Relaxed structures: LiF

Hydrostatic pressure was applied to LiF. The atoms and the lattice relaxed at each pressure.

LiF (Fm-3m), at 5 GPa, relaxed in LDA (ABINIT):
{"group": "Fm-3m", "cell": {"a": 3.839}, "sites": [["F", "4b", 0, 0, 0.5], ["Li", "4a", 0, 0, 0]]}

LiF (Fm-3m), at 10 GPa, relaxed in LDA (ABINIT):
{"group": "Fm-3m", "cell": {"a": 3.785}, "sites": [["F", "4b", 0, 0, 0.5], ["Li", "4a", 0, 0, 0]]}

LiF (Fm-3m), at 20 GPa, relaxed in r2SCAN (VASP):
{"group": "Fm-3m", "cell": {"a": 3.753}, "sites": [["F", "4b", 0, 0, 0.5], ["Li", "4a", 0, 0, 0]]}

LiF (Fm-3m), at 20 GPa, relaxed in LDA (ABINIT):
{"group": "Fm-3m", "cell": {"a": 3.699}, "sites": [["F", "4b", 0, 0, 0.5], ["Li", "4a", 0, 0, 0]]}
